Relaxed structures: Hf3ZrC2Sn2

Films of Hf3ZrC2Sn2 with (11-20) faces were cut to different thicknesses. Each has the bulk's composition, and bare surfaces. The in-plane lattice was held at the bulk's, and all atoms relaxed.

The (11-20) surface of Hf3ZrC2Sn2 (P3m1), 5.0 Å film, relaxed in r2SCAN:
24
Lattice="14.4636 0 0 0 5.7914 0 0 0 16.3109" pbc="T T F"
Hf 7.081 0.865 6.537
Zr 12.137 0.857 6.5
Hf 4.903 2.995 6.544
Sn 2.392 1.322 6.589
Sn 9.584 2.539 6.587
Hf 14.351 2.994 6.562
C 5.992 4.825 6.636
C 13.268 4.823 6.635
C 5.996 1.931 8.155
C 13.262 1.924 8.155
Sn 2.397 3.913 8.155
Hf 7.288 3.898 8.155
Zr 11.919 3.895 8.155
Hf 0.069 5.769 8.155
Hf 4.701 5.757 8.155
Sn 9.599 5.762 8.155
Sn 2.392 1.322 9.722
Sn 9.584 2.539 9.724
Hf 14.351 2.994 9.749
C 5.992 4.825 9.675
C 13.268 4.823 9.676
Hf 7.081 0.865 9.774
Zr 12.137 0.857 9.811
Hf 4.903 2.995 9.767

The (11-20) surface of Hf3ZrC2Sn2 (P3m1), 5.0 Å film, relaxed in PBEsol:
24
Lattice="14.419 0 0 0 5.7346 0 0 0 16.3109" pbc="T T F"
Zr 12.079 0.854 6.536
Hf 7.086 0.855 6.57
Sn 2.383 1.276 6.604
Sn 9.557 2.547 6.601
Hf 4.868 2.962 6.576
Hf 14.327 2.966 6.596
C 5.975 4.776 6.635
C 13.217 4.778 6.634
C 5.982 1.912 8.155
C 13.211 1.906 8.155
Hf 7.257 3.847 8.155
Zr 11.893 3.838 8.155
Sn 2.39 3.894 8.155
Hf 0.053 5.723 8.155
Hf 4.7 5.713 8.155
Sn 9.579 5.686 8.155
Hf 7.086 0.855 9.74
Sn 2.383 1.276 9.707
Sn 9.557 2.547 9.71
Hf 4.868 2.962 9.735
Hf 14.327 2.966 9.715
C 5.975 4.776 9.676
C 13.217 4.778 9.677
Zr 12.079 0.854 9.775

The (11-20) surface of Hf3ZrC2Sn2 (P3m1), 6.6 Å film, relaxed in r2SCAN:
32
Lattice="14.4636 0 0 0 5.7914 0 0 0 17.9664" pbc="T T F"
Zr 12.135 0.845 6.448
Hf 7.085 0.862 6.498
Hf 4.894 3.006 6.498
Hf 14.366 3.003 6.511
Sn 2.392 1.246 6.58
Sn 9.586 2.617 6.593
C 5.991 4.828 6.667
C 13.272 4.824 6.659
Sn 2.395 3.988 7.804
Sn 9.598 5.669 7.79
C 5.988 1.934 8.103
C 13.268 1.924 8.091
Hf 7.247 3.877 8.178
Zr 11.964 3.865 8.171
Hf 0.032 5.782 8.178
Hf 4.734 5.782 8.177
Hf 7.247 0.981 9.788
Zr 11.964 0.969 9.795
Hf 0.032 2.887 9.788
Hf 4.734 2.886 9.789
C 5.988 4.83 9.863
C 13.268 4.82 9.876
Sn 2.395 1.092 10.162
Sn 9.598 2.774 10.176
C 5.991 1.933 11.3
C 13.272 1.929 11.307
Sn 2.392 4.142 11.386
Sn 9.586 5.512 11.373
Hf 4.894 0.11 11.469
Hf 14.366 0.107 11.456
Zr 12.135 3.741 11.518
Hf 7.085 3.758 11.468

The (11-20) surface of Hf3ZrC2Sn2 (P3m1), 6.6 Å film, relaxed in PBEsol:
32
Lattice="14.419 0 0 0 5.7346 0 0 0 17.9664" pbc="T T F"
Zr 12.082 0.841 6.496
Hf 7.079 0.855 6.535
Hf 4.863 2.973 6.534
Hf 14.335 2.973 6.546
Sn 2.383 1.201 6.633
Sn 9.561 2.623 6.658
C 5.973 4.78 6.663
C 13.226 4.779 6.658
Sn 2.386 3.947 7.859
Sn 9.571 5.614 7.852
C 5.97 1.914 8.113
C 13.224 1.907 8.102
Hf 7.215 3.835 8.188
Zr 11.939 3.825 8.184
Hf 0.025 5.728 8.188
Hf 4.728 5.728 8.186
Hf 7.215 0.967 9.778
Zr 11.939 0.957 9.782
Hf 0.025 2.86 9.779
Hf 4.728 2.86 9.78
C 5.97 4.782 9.853
C 13.224 4.774 9.864
Sn 2.386 1.079 10.107
Sn 9.571 2.747 10.114
C 5.973 1.913 11.304
C 13.226 1.912 11.309
Sn 2.383 4.068 11.333
Sn 9.561 5.491 11.309
Hf 4.863 0.106 11.433
Hf 14.335 0.106 11.421
Hf 7.079 3.723 11.431
Zr 12.082 3.709 11.47

The (11-20) surface of Hf3ZrC2Sn2 (P3m1), 8.3 Å film, relaxed in r2SCAN:
40
Lattice="14.4636 0 0 0 5.7914 0 0 0 19.6218" pbc="T T F"
Sn 2.394 1.216 6.423
Sn 9.582 2.639 6.421
Hf 7.109 0.869 6.531
Zr 12.114 0.858 6.477
Hf 4.868 2.992 6.535
Hf 14.392 2.989 6.534
C 5.988 4.827 6.636
C 13.279 4.82 6.623
Sn 2.393 3.885 7.947
Sn 9.597 5.78 7.941
C 5.989 1.932 8.131
C 13.273 1.927 8.11
Hf 7.256 3.875 8.127
Zr 11.953 3.868 8.101
Hf 0.048 5.787 8.125
Hf 4.724 5.782 8.128
Hf 7.196 0.944 9.811
Zr 12.01 0.938 9.811
Sn 2.387 1.08 9.811
Sn 9.591 2.794 9.811
Hf 4.782 2.923 9.811
Hf 14.448 2.916 9.811
C 5.988 4.829 9.811
C 13.273 4.825 9.811
C 5.989 1.932 11.491
C 13.273 1.927 11.512
Hf 7.256 3.875 11.494
Zr 11.953 3.868 11.521
Hf 0.048 5.787 11.497
Hf 4.724 5.782 11.494
Sn 2.393 3.885 11.675
Sn 9.597 5.78 11.681
C 5.988 4.827 12.986
C 13.279 4.82 12.999
Hf 7.109 0.869 13.091
Zr 12.114 0.858 13.145
Hf 4.868 2.992 13.087
Hf 14.392 2.989 13.088
Sn 2.394 1.216 13.198
Sn 9.582 2.639 13.201

The (11-20) surface of Hf3ZrC2Sn2 (P3m1), 8.3 Å film, relaxed in PBEsol:
40
Lattice="14.419 0 0 0 5.7346 0 0 0 19.6218" pbc="T T F"
Zr 12.059 0.856 6.528
Sn 2.386 1.175 6.47
Sn 9.556 2.643 6.471
Hf 7.107 0.863 6.577
Hf 4.836 2.96 6.581
Hf 14.361 2.958 6.58
C 5.971 4.779 6.649
C 13.23 4.775 6.639
Sn 2.385 3.857 7.987
Sn 9.574 5.711 7.979
C 5.973 1.913 8.145
C 13.224 1.908 8.126
Hf 7.229 3.832 8.145
Zr 11.925 3.824 8.123
Hf 0.039 5.733 8.142
Hf 4.718 5.73 8.145
Hf 7.184 0.935 9.811
Zr 11.968 0.933 9.811
Sn 2.379 1.045 9.811
Sn 9.565 2.791 9.811
Hf 4.763 2.892 9.811
Hf 14.409 2.886 9.811
C 5.972 4.781 9.811
C 13.224 4.777 9.811
C 5.973 1.913 11.477
C 13.224 1.908 11.496
Hf 7.229 3.832 11.477
Zr 11.925 3.824 11.499
Hf 0.039 5.733 11.48
Hf 4.718 5.73 11.477
Sn 2.385 3.857 11.635
Sn 9.574 5.711 11.643
Hf 7.107 0.863 13.045
Hf 4.836 2.96 13.041
Hf 14.361 2.958 13.042
C 5.971 4.779 12.973
C 13.23 4.775 12.983
Zr 12.059 0.856 13.094
Sn 2.386 1.175 13.152
Sn 9.556 2.643 13.151
